Relaxed structures: InAl3N4

One point defect at a time was put into InAl3N4: N vacancy (site 3 of 4); Al vacancy (site 1 of 3); H interstitial. The perfect cell has 32 atoms. Its lattice was held, and the atoms relaxed.

A neutral N vacancy (site 3 of 4) in InAl3N4 (Cm), 32-atom cell, spin-polarized, relaxed in PBEsol (VASP):
31
Lattice="0 -6.4127 0 2.6658 -3.2064 -4.8952 9.1807 3.2064 4.9173" pbc="T T T"
N 3.974 -7.989 -3.244
N 3.974 -4.837 -3.244
Al 3.994 -3.206 -2.227
Al 4.06 -6.413 -2.077
In 0.889 -6.413 -1.595
In 0.93 -3.206 -1.606
In 6.668 -4.613 -1.507
In 6.668 -1.799 -1.507
N 5.643 -6.413 -1.064
N 2.895 -3.206 -0.67
N 2.791 -6.413 -0.633
N 8.648 -4.8 -0.597
N 8.648 -1.612 -0.597
Al 2.866 -4.81 0.411
Al 2.866 -1.603 0.411
Al 8.688 0 0.431
Al 8.697 -3.206 0.459
Al 11.374 -4.793 0.794
Al 11.374 -1.62 0.794
Al 5.5 0 0.812
Al 5.52 -3.206 0.984
N 10.447 -3.206 1.246
N 10.47 0 1.226
N 4.569 -4.805 1.26
N 4.569 -1.608 1.26
N 7.218 0 1.739
N 7.247 -3.206 1.802
Al 7.272 -1.583 2.877
Al 7.272 1.583 2.877
N 8.876 -1.585 3.85
N 8.876 1.585 3.85

A neutral Al vacancy (site 1 of 3) in InAl3N4 (Cm), 32-atom cell, spin-polarized, relaxed in PBEsol (VASP):
31
Lattice="0 -6.4127 0 2.6658 -3.2064 -4.8952 9.1807 3.2064 4.9173" pbc="T T T"
N 3.945 -4.81 -3.169
N 3.683 -8.016 -2.971
Al 4.052 -6.395 -2.056
Al 4.052 -3.224 -2.056
In 6.789 -1.603 -1.74
In 0.896 -6.404 -1.558
In 6.855 -4.81 -1.575
In 0.896 -3.215 -1.558
N 5.64 -6.421 -1.086
N 5.64 -3.198 -1.086
N 2.775 -6.632 -0.716
N 2.775 -2.987 -0.716
N 8.711 -4.81 -0.58
N 8.653 -1.603 -0.642
Al 8.706 -3.181 0.438
Al 8.706 -0.025 0.438
Al 2.82 -1.603 0.523
Al 5.526 -3.163 0.768
Al 11.367 -1.603 0.825
Al 5.526 -0.043 0.768
Al 11.293 -4.81 0.872
N 4.863 -4.81 1.25
N 4.572 -1.603 1.248
N 10.407 -3.176 1.261
N 10.407 -0.031 1.261
N 7.246 -3.175 1.726
N 7.246 -0.032 1.726
Al 7.251 1.603 2.806
Al 7.303 -1.603 2.861
N 8.864 -1.603 3.914
N 8.828 1.603 3.855

A neutral H interstitial in InAl3N4 (Cm), 32-atom cell, relaxed in PBEsol (VASP):
33
Lattice="0 -6.4127 0 2.6658 -3.2064 -4.8952 9.1807 3.2064 4.9173" pbc="T T T"
Al 2.222 -4.83 -4.052
H 3.423 -8.036 -3.664
N 3.977 -4.83 -3.145
N 4.244 -8.036 -3.03
Al 4.102 -6.387 -1.98
Al 4.102 -3.272 -1.98
In 6.807 -1.623 -1.583
In 0.926 -6.443 -1.538
In 6.926 -4.83 -1.535
In 0.926 -3.216 -1.538
N 5.669 -6.402 -0.988
N 5.669 -3.258 -0.988
N 2.813 -6.432 -0.57
N 2.813 -3.228 -0.57
N 8.665 -1.623 -0.568
N 8.849 -4.83 -0.416
Al 2.932 -4.83 0.445
Al 10.652 -4.83 0.496
Al 8.645 -3.139 0.536
Al 2.833 -1.623 0.478
Al 8.645 -0.108 0.536
Al 5.489 -3.226 0.85
Al 5.489 -0.02 0.85
N 4.605 -4.83 1.264
N 10.408 -3.177 1.289
N 4.567 -1.623 1.258
N 10.408 -0.07 1.289
N 7.188 -3.23 1.783
N 7.188 -0.017 1.783
Al 7.277 -1.623 2.82
Al 7.284 1.583 2.906
N 8.868 -1.623 3.806
N 8.865 1.583 3.907

A neutral H interstitial in InAl3N4 (Cm), 32-atom cell, relaxed in PBE (CP2K):
33
Lattice="0 -6.4602 0 2.6917 -3.2301 -4.9371 9.2723 3.2301 4.9607" pbc="T T T"
Al 2.237 -4.866 -4.094
H 3.46 -8.096 -3.666
N 4.011 -4.866 -3.17
N 4.291 -8.096 -3.048
Al 4.144 -6.432 -1.99
Al 4.144 -3.299 -1.99
In 0.938 -6.491 -1.552
In 0.938 -3.24 -1.552
In 6.876 -1.635 -1.591
In 6.993 -4.866 -1.549
N 5.712 -6.449 -0.99
N 5.712 -3.282 -0.99
N 2.849 -6.477 -0.567
N 2.849 -3.254 -0.567
N 8.759 -1.635 -0.565
N 8.944 -4.866 -0.416
Al 2.967 -4.866 0.453
Al 10.758 -4.866 0.492
Al 8.735 -3.165 0.539
Al 2.868 -1.635 0.482
Al 8.735 -0.106 0.539
Al 5.542 -3.251 0.854
Al 5.542 -0.019 0.854
N 4.652 -4.866 1.268
N 10.509 -3.204 1.287
N 4.615 -1.635 1.257
N 10.509 -0.067 1.287
N 7.258 -3.253 1.793
N 7.258 -0.018 1.793
Al 7.35 -1.635 2.842
Al 7.358 1.595 2.935
N 8.94 -1.635 3.836
N 8.941 1.595 3.944
